Relaxed structures: AgCu2

In AgCu2, one Ag atom in 9 was replaced by Li, Cd or In. All runs used one cell of 27 atoms, in which the atoms and the lattice relaxed.

AgCu2 (P-3m1), relaxed in r2SCAN (VASP):
{"group": "P-3m1", "cell": {"a": 2.72, "c": 6.378}, "sites": [["Ag", "1b", 0, 0, 0.5], ["Cu", "2d", "1/3", "2/3", 0.1515]]}

AgCu2 (P-3m1), relaxed in PBEsol (VASP):
{"group": "P-3m1", "cell": {"a": 2.695, "c": 6.353}, "sites": [["Ag", "1b", 0, 0, 0.5], ["Cu", "2d", "1/3", "2/3", 0.1526]]}

Li substituting for Ag in AgCu2 (P-3m1), 1 in 9, relaxed in r2SCAN (VASP):
{"group": "R-3m", "cell": {"a": 8.078, "c": 19.216}, "sites": [["Ag", "6c", 0, 0, 0.334], ["Ag", "18f", 0, 0.3282, 0], ["Cu", "18h", 0.1093, 0.5547, 0.2172], ["Cu", "18h", 0.1097, 0.2193, 0.884], ["Cu", "18h", 0.111, 0.2219, 0.2179], ["Li", "3a", 0, 0, 0]]}

Li substituting for Ag in AgCu2 (P-3m1), 1 in 9, relaxed in PBEsol (VASP):
{"group": "R-3m", "cell": {"a": 8.013, "c": 19.107}, "sites": [["Ag", "6c", 0, 0, 0.3339], ["Ag", "18f", 0, 0.3284, 0], ["Cu", "18h", 0.1094, 0.5547, 0.2175], ["Cu", "18h", 0.1098, 0.2196, 0.8844], ["Cu", "18h", 0.1109, 0.2219, 0.2183], ["Li", "3a", 0, 0, 0]]}

Cd substituting for Ag in AgCu2 (P-3m1), 1 in 9, relaxed in r2SCAN (VASP):
{"group": "R-3m", "cell": {"a": 8.198, "c": 19.097}, "sites": [["Ag", "6c", 0, 0, 0.3332], ["Ag", "18f", 0, 0.3343, 0], ["Cd", "3a", 0, 0, 0], ["Cu", "18h", 0.1096, 0.5548, 0.5499], ["Cu", "18h", 0.1108, 0.2216, 0.5504], ["Cu", "18h", 0.1109, 0.5554, 0.8838]]}

Cd substituting for Ag in AgCu2 (P-3m1), 1 in 9, relaxed in PBEsol (VASP):
{"group": "R-3m", "cell": {"a": 8.127, "c": 19.008}, "sites": [["Ag", "6c", 0, 0, 0.3333], ["Ag", "18f", 0, 0.3343, 0], ["Cd", "3a", 0, 0, 0], ["Cu", "18h", 0.1096, 0.5548, 0.5503], ["Cu", "18h", 0.1109, 0.2218, 0.5508], ["Cu", "18h", 0.111, 0.5555, 0.8842]]}

In substituting for Ag in AgCu2 (P-3m1), 1 in 9, relaxed in r2SCAN (VASP):
{"group": "R-3m", "cell": {"a": 8.218, "c": 19.085}, "sites": [["Ag", "6c", 0, 0, 0.3327], ["Ag", "18f", 0, 0.3349, 0], ["Cu", "18h", 0.109, 0.5545, 0.5499], ["Cu", "18h", 0.1101, 0.2202, 0.5504], ["Cu", "18h", 0.1105, 0.5552, 0.8836], ["In", "3a", 0, 0, 0]]}

In substituting for Ag in AgCu2 (P-3m1), 1 in 9, relaxed in PBEsol (VASP):
{"group": "R-3m", "cell": {"a": 8.15, "c": 18.986}, "sites": [["Ag", "6c", 0, 0, 0.333], ["Ag", "18f", 0, 0.3348, 0], ["Cu", "18h", 0.109, 0.5545, 0.5501], ["Cu", "18h", 0.1103, 0.2207, 0.5507], ["Cu", "18h", 0.1108, 0.5554, 0.8841], ["In", "3a", 0, 0, 0]]}
